Relaxed structures: Zr2TiN

Films of Zr2TiN with (100) faces were cut to different thicknesses. Each has the bulk's composition, and bare surfaces. Indices refer to the conventional cell of the ordered crystal (Immm). The in-plane lattice was held at the bulk's, and all atoms relaxed.

The (100) surface of Zr2TiN (Immm), 4.9 Å film, relaxed in r2SCAN:
12
Lattice="9.9671 0 0 0 4.0829 0 0 0 16.2835" pbc="T T F"
Ti 4.984 2.041 6.525
N 4.984 0 6.614
Zr 1.536 2.041 6.649
Zr 8.431 2.041 6.649
Ti 0 0 8.142
Zr 3.386 0 8.142
Zr 6.582 0 8.142
N 0 2.041 8.142
Zr 1.536 2.041 9.635
Zr 8.431 2.041 9.635
N 4.984 0 9.67
Ti 4.984 2.041 9.759

The (100) surface of Zr2TiN (Immm), 4.9 Å film, relaxed in PBEsol:
12
Lattice="9.8679 0 0 0 4.0627 0 0 0 16.2835" pbc="T T F"
N 4.934 0 6.606
Ti 4.934 2.031 6.594
Zr 1.515 2.031 6.654
Zr 8.352 2.031 6.654
Ti 0 0 8.142
Zr 3.346 0 8.142
Zr 6.521 0 8.142
N 0 2.031 8.142
Zr 1.515 2.031 9.63
Zr 8.352 2.031 9.63
N 4.934 0 9.677
Ti 4.934 2.031 9.689

The (100) surface of Zr2TiN (Immm), 6.6 Å film, relaxed in r2SCAN:
16
Lattice="9.9671 0 0 0 4.0829 0 0 0 17.9253" pbc="T T F"
N 4.984 0 6.449
Ti 4.984 2.041 6.412
Zr 1.434 2.041 6.68
Zr 8.533 2.041 6.68
Zr 3.42 0 8.025
Zr 6.547 0 8.025
Ti 0 0 8.295
N 0 2.041 8.325
N 4.984 0 9.6
Ti 4.984 2.041 9.63
Zr 1.564 2.041 9.9
Zr 8.404 2.041 9.9
Zr 3.549 0 11.246
Zr 6.418 0 11.246
Ti 0 0 11.513
N 0 2.041 11.476

The (100) surface of Zr2TiN (Immm), 6.6 Å film, relaxed in PBEsol:
16
Lattice="9.8679 0 0 0 4.0627 0 0 0 17.9253" pbc="T T F"
N 4.934 0 6.462
Ti 4.934 2.031 6.48
Zr 1.431 2.031 6.711
Zr 8.437 2.031 6.711
Zr 3.383 0 8.038
Zr 6.485 0 8.038
Ti 0 0 8.308
N 0 2.031 8.329
N 4.934 0 9.596
Ti 4.934 2.031 9.617
Zr 1.551 2.031 9.887
Zr 8.317 2.031 9.887
Zr 3.503 0 11.215
Zr 6.365 0 11.215
Ti 0 0 11.445
N 0 2.031 11.463

The (100) surface of Zr2TiN (Immm), 8.2 Å film, relaxed in r2SCAN:
20
Lattice="9.9671 0 0 0 4.0829 0 0 0 19.567" pbc="T T F"
Ti 4.984 2.041 6.464
N 4.984 0 6.564
Zr 1.522 2.041 6.613
Zr 8.445 2.041 6.613
Ti 0 0 8.124
Zr 3.411 0 8.09
Zr 6.556 0 8.09
N 0 2.041 8.155
N 4.984 0 9.784
Zr 1.513 2.041 9.784
Ti 4.984 2.041 9.784
Zr 8.454 2.041 9.784
Ti 0 0 11.443
N 0 2.041 11.412
Zr 3.411 0 11.477
Zr 6.556 0 11.477
N 4.984 0 13.003
Zr 1.522 2.041 12.954
Zr 8.445 2.041 12.954
Ti 4.984 2.041 13.103

The (100) surface of Zr2TiN (Immm), 8.2 Å film, relaxed in PBEsol:
20
Lattice="9.8679 0 0 0 4.0627 0 0 0 19.567" pbc="T T F"
Ti 4.934 2.031 6.511
N 4.934 0 6.586
Zr 1.516 2.031 6.649
Zr 8.352 2.031 6.649
Ti 0 0 8.147
Zr 3.377 0 8.11
Zr 6.491 0 8.11
N 0 2.031 8.172
N 4.934 0 9.784
Zr 1.503 2.031 9.784
Ti 4.934 2.031 9.784
Zr 8.364 2.031 9.784
Ti 0 0 11.42
N 0 2.031 11.395
Zr 3.377 0 11.457
Zr 6.491 0 11.457
Zr 1.516 2.031 12.918
Zr 8.352 2.031 12.918
N 4.934 0 12.981
Ti 4.934 2.031 13.056

The (100) surface of Zr2TiN (Immm), 9.9 Å film, relaxed in r2SCAN:
24
Lattice="9.9671 0 0 0 4.0829 0 0 0 21.2088" pbc="T T F"
Ti 4.984 2.041 6.427
N 4.984 0 6.504
Zr 1.506 2.041 6.646
Zr 8.461 2.041 6.646
Zr 3.414 0 8.054
Zr 6.553 0 8.054
Ti 0 0 8.173
N 0 2.041 8.198
N 4.984 0 9.711
Ti 4.984 2.041 9.695
Zr 1.518 2.041 9.798
Zr 8.449 2.041 9.798
Zr 3.465 0 11.411
Zr 6.502 0 11.411
Ti 0 0 11.514
N 0 2.041 11.497
N 4.984 0 13.011
Ti 4.984 2.041 13.036
Zr 1.569 2.041 13.155
Zr 8.398 2.041 13.155
Zr 3.478 0 14.563
Zr 6.489 0 14.563
N 0 2.041 14.705
Ti 0 0 14.782

The (100) surface of Zr2TiN (Immm), 9.9 Å film, relaxed in PBEsol:
24
Lattice="9.8679 0 0 0 4.0627 0 0 0 21.2088" pbc="T T F"
N 4.934 0 6.526
Ti 4.934 2.031 6.481
Zr 1.494 2.031 6.698
Zr 8.374 2.031 6.698
Zr 3.376 0 8.078
Zr 6.492 0 8.078
Ti 0 0 8.216
N 0 2.031 8.239
N 4.934 0 9.712
Ti 4.934 2.031 9.682
Zr 1.505 2.031 9.822
Zr 8.362 2.031 9.822
Zr 3.429 0 11.387
Zr 6.439 0 11.387
Ti 0 0 11.527
N 0 2.031 11.497
N 4.934 0 12.97
Ti 4.934 2.031 12.993
Zr 1.558 2.031 13.131
Zr 8.31 2.031 13.131
Zr 3.44 0 14.51
Zr 6.428 0 14.51
Ti 0 0 14.728
N 0 2.031 14.682
